Relaxed structures: ZrO2

One point defect at a time was put into ZrO2: Zr interstitial; H interstitial. The perfect cell has 24 atoms. Its lattice was held, and the atoms relaxed.

A neutral Zr interstitial in ZrO2 (P21/c), 24-atom cell, relaxed in PBE (VASP):
25
Lattice="4.3003 0 5.2947 -5.1916 5.2446 0.0109 -5.1916 -5.2446 0.0109" pbc="T T T"
O -2.375 1.396 0.064
O -7.659 1.473 0.093
Zr -4.462 -2.413 0.488
O -0.468 -0.907 0.797
O -5.808 -0.709 0.994
Zr -9.087 0.104 1.109
Zr -3.911 0.303 1.069
Zr -1.655 -2.388 1.555
Zr -1.761 2.798 1.587
O -5.126 1.778 1.798
O -0.056 1.514 1.943
O -3.452 -1.439 2.351
O -3.274 4.025 2.55
O -2.695 1.069 2.717
O -2.778 -3.963 2.763
Zr -4.173 2.392 3.515
O -0.96 3.457 3.495
O -0.873 -1.75 3.59
Zr -4.401 -2.885 3.786
Zr 3.104 -0.183 4.167
Zr -2.117 -0.262 4.261
O -0.462 0.905 4.53
O -5.625 0.966 4.519
O -3.775 -1.324 5.128
O 1.5 -1.225 5.12

A neutral H interstitial in ZrO2 (P21/c), 24-atom cell, relaxed in PBE (VASP):
25
Lattice="4.3003 0 5.2947 -5.1916 5.2446 0.0109 -5.1916 -5.2446 0.0109" pbc="T T T"
O -7.574 1.455 0.133
O -2.283 1.468 0.099
O -0.501 -0.753 0.83
O -5.682 -0.708 0.852
Zr -3.894 0.358 1.116
Zr -9.086 0.299 1.186
Zr -6.826 -2.285 1.538
Zr -1.668 -2.309 1.56
O -5.079 -3.362 1.759
O -5.094 1.882 1.832
O -3.249 -1.149 2.563
O -3.289 4.055 2.556
O -2.76 -3.897 2.777
O -2.731 1.389 2.764
O -0.915 -1.696 3.522
O -0.899 3.62 3.47
Zr -4.296 2.552 3.744
Zr -4.343 -2.736 3.754
H -5.099 -0.012 3.881
Zr 2.931 -0.185 4.224
Zr -2.081 -0.118 4.207
O -5.475 0.782 4.339
O -0.337 0.973 4.449
O -3.729 -1.234 5.199
O 1.38 -1.24 5.232
